Relaxed structures: In3PAsSb

One point defect at a time was put into In3PAsSb: Sb-on-As antisite; In vacancy (next to 2 As, 1 P and 1 Sb). The perfect cell has 36 atoms. Its lattice was held, and the atoms relaxed.

In3PAsSb (Cm), relaxed in PBEsol (VASP):
{"group": "Cm", "cell": {"a": 14.449, "b": 4.355, "c": 6.156, "beta": 115.2}, "sites": [["As", "2a", 0.1687, 0, 0.9191], ["In", "2a", 0.179, 0.5, 0.685], ["In", "2a", 0.3254, 0, 0.3458], ["In", "2a", 0.4957, 0.5, 0.9674], ["P", "2a", 0.3316, 0.5, 0.5795], ["Sb", "2a", 0.4997, 0, 0.2531]]}

A neutral Sb-on-As antisite in In3PAsSb (Cm), 36-atom cell, relaxed in PBEsol (VASP):
36
Lattice="4.6006 -6.5328 5.5727 4.6006 6.5328 5.5727 -5.2478 0 11.1371" pbc="T T T"
In 0.119 0 0.176
P 1.38 0 2.371
In 0.8 -2.182 3.638
In 0.8 2.182 3.638
In 4.567 -2.197 5.725
In 4.567 2.197 5.725
In -2.653 0 5.753
As 1.945 -2.154 6.013
As 1.945 2.154 6.013
In 1.172 0 7.32
P 5.918 -2.197 7.876
P -1.302 0 7.911
P 5.918 2.197 7.876
In 5.348 0 9.099
In -1.82 -2.169 9.222
In -1.82 2.169 9.222
Sb 2.616 0 9.724
Sb 2.648 -4.342 9.76
Sb 2.648 4.342 9.76
In 1.962 -2.171 11.343
In 1.962 2.171 11.343
As -0.667 -2.174 11.593
Sb 6.562 0 11.593
As -0.667 2.174 11.593
In -1.396 0 12.915
In 5.756 -2.279 12.964
In 5.756 2.279 12.964
P 3.287 -2.186 13.515
P 3.287 2.186 13.515
In 2.797 0 14.802
Sb 0.028 -4.355 15.269
Sb 0.041 0 15.317
Sb 0.028 4.355 15.269
As 3.929 0 17.169
In 3.154 -2.178 18.45
In 3.154 2.178 18.45

A neutral In vacancy (next to 2 As, 1 P and 1 Sb) in In3PAsSb (Cm), 36-atom cell, relaxed in PBEsol (VASP):
35
Lattice="4.6006 -6.5328 5.5727 4.6006 6.5328 5.5727 -5.2478 0 11.1371" pbc="T T T"
In 0.075 0 0.334
P 1.628 0 2.344
In 0.847 -2.124 3.574
In 0.847 2.124 3.574
In 4.608 -2.03 5.65
In 4.608 2.03 5.65
In -2.676 0 5.784
As 1.963 -2.179 5.995
As 1.963 2.179 5.995
In 1.195 0 7.335
P 5.948 -2.166 7.858
P 5.948 2.166 7.858
P -1.301 0 7.958
In 5.45 0 9.193
In -1.753 -2.167 9.354
In -1.753 2.167 9.354
Sb 2.658 -4.341 9.735
Sb 2.658 4.341 9.735
Sb 2.665 0 9.775
In 1.833 -2.197 11.398
In 1.833 2.197 11.398
As 6.596 0 11.595
As -0.749 -1.909 11.823
As -0.749 1.909 11.823
In 5.785 -2.174 12.899
In 5.785 2.174 12.899
P 3.296 -2.197 13.515
P 3.296 2.197 13.515
Sb -0.276 0 14.752
In 2.617 0 14.76
Sb 0.029 -4.37 15.304
Sb 0.029 4.37 15.304
As 3.871 0 17.128
In 3.216 -2.254 18.408
In 3.216 2.254 18.408
